Crystal record: BAlAsSb (P3m1)

This crystal was built from GaAlAsSb (P3m1; itself made from AlAs by substitution) by replacing Ga by B.

How was it computed?
We optimised the atoms and lattice with plane-wave PBEsol in GPAW, keeping the symmetry. For comparison we relaxed it with the machine-learned potential PET-MAD-S 1.6, rSCAN (VASP) and revPBE (VASP).

Computing times, on virtual CPUs of a shared server
Method | k-points | One run
PBEsol (GPAW) | 10×10×5 | 43 s on 2 CPUs
revPBE (VASP) | 10×10×5 | not given
rSCAN (VASP) | 10×10×5 | not given
HSEsol (VASP) | 5×5×3 | not given
PET-MAD-S 1.6 | n/a | under 1 s on 1 CPU
One run is the wall time to compute the 4-atom cell from scratch, at fixed geometry with those k-points, plus any analysis of its bands, orbitals and charges, which differs between methods.

The density of states is a broadened average over interpolated bands, and can be 20% or more from the value at the Fermi level itself. The Fermi velocity is from interpolated bands, which at times puts it 10 to 20% too low.

Where are the atoms?
{"space_group": "P3m1 (No. 156)", "abc_angstrom": [3.757, 3.757, 6.671], "angles": [90, 90, 120], "sites": [["Al", "1c", 0.6667, 0.3333, 0.5309], ["B", "1b", 0.3333, 0.6667, 0.9904], ["As", "1c", 0.6667, 0.3333, 0.8998], ["Sb", "1b", 0.3333, 0.6667, 0.3309]]}

What is known of its stability?
At 0 K, PBEsol finds no imaginary vibration at the zone centre. In PBEsol it is unstable against its elements.

What does the calculation predict?
Property | PBEsol | PET-MAD-S 1.6 | rSCAN | revPBE
Formation energy (eV/atom) | 0.354 | 0.263 | 0.291 | 0.335
Volume per atom (Å³) | 20.39 | 20.79 | 21.03 | 21.73
Bulk modulus (GPa) | n/a | 68 | n/a | n/a
Density of states at E_F (states/eV per atom) | 0.24 | n/a | 0.18 | 0.22
Highest phonon at Γ (cm⁻¹) | 543 | 557 | n/a | n/a
Mean Fermi velocity (10⁵ m/s) | 5.6 | n/a | 4.6 | 4.5

It has no band gap in PBEsol.